FePtP (P-62m)

The starting structure is that of MnNiP (P-62m), with Ni replaced by Pt and Mn replaced by Fe.

We optimised the atoms and lattice with plane-wave PBE in Quantum ESPRESSO, keeping the symmetry. We then ran LAK (VASP) on the result. For comparison we relaxed it with the machine-learned potential SevenNet-l3i5.

Computing times, on virtual CPUs of a shared server
Method | k-points | One run
PBE (Quantum ESPRESSO) | 6×6×9 | 2.2 min on 8 CPUs
LAK (VASP) | 6×6×9 | not given
SevenNet-l3i5 | n/a | under 1 s on 1 CPU
One run is the wall time to compute the 9-atom cell from scratch, at fixed geometry with those k-points, plus any analysis of its bands, orbitals and charges, which differs between methods.

A machine-learned potential finds that this structure, once disturbed, distorts and gains at least 101 meV per atom. The density of states is a broadened average over interpolated bands, and can be 20% or more from the value at the Fermi level itself. The formation energy's elemental references include orthorhombic P. Bulk FePtP was computed with parallel spins. At its relaxed geometry under PBE, one antiparallel start ends within 15 meV per magnetic atom, so the true order is left open.

data_FePtP
_symmetry_space_group_name_H-M 'P-62m'
_symmetry_Int_Tables_number 189
_cell_length_a 6.224
_cell_length_b 6.224
_cell_length_c 3.754
_cell_angle_alpha 90
_cell_angle_beta 90
_cell_angle_gamma 120
loop_
_atom_site_label
_atom_site_fract_x
_atom_site_fract_y
_atom_site_fract_z
P1 0 0 0
P2 0.3333 0.6667 0.5
Fe1 0 0.6212 0
Pt1 0 0.2738 0.5

Property | PBE | SevenNet-l3i5 | LAK
Formation energy (eV/atom) | −0.193 | −0.275 | n/a
Spin moment per atom (μB) | 0.82 | n/a | 1.00
Volume per atom (Å³) | 13.99 | 13.98 | n/a
Density of states at E_F (states/eV per atom) | 0.83 | n/a | 0.32

It has no band gap in PBE, and the states at the Fermi level are mainly Fe d. LDA in the program GPAW has no result, as it didn't converge within the allowed steps.

At 0 K, SevenNet-l3i5 finds it unstable against strain.